Relaxed structures: MoSeTe

In MoSeTe, one Se atom in 8 was replaced by Cl, As or Bi. All runs used one cell of 24 atoms, in which the atoms and the lattice relaxed.

As substituting for Se in MoSeTe (P-6m2), 1 in 8, relaxed in rev-vdW-DF2 (VASP):
{"group": "P3m1", "cell": {"a": 6.855, "c": 13.27}, "sites": [["As", "1a", 0, 0, 0.8746], ["Mo", "1a", 0, 0, 0.503], ["Mo", "1b", "1/3", "2/3", 0.9957], ["Mo", "3d", 0.3336, 0.1668, 0.9967], ["Mo", "3d", 0.5004, 0.0008, 0.5035], ["Se", "1a", 0, 0, 0.1193], ["Se", "3d", 0.0023, 0.5012, 0.1198], ["Se", "3d", 0.5005, 0.001, 0.8746], ["Te", "1b", "1/3", "2/3", 0.3636], ["Te", "1b", "1/3", "2/3", 0.6424], ["Te", "3d", 0.3318, 0.1659, 0.6431], ["Te", "3d", 0.3336, 0.1668, 0.3629]]}
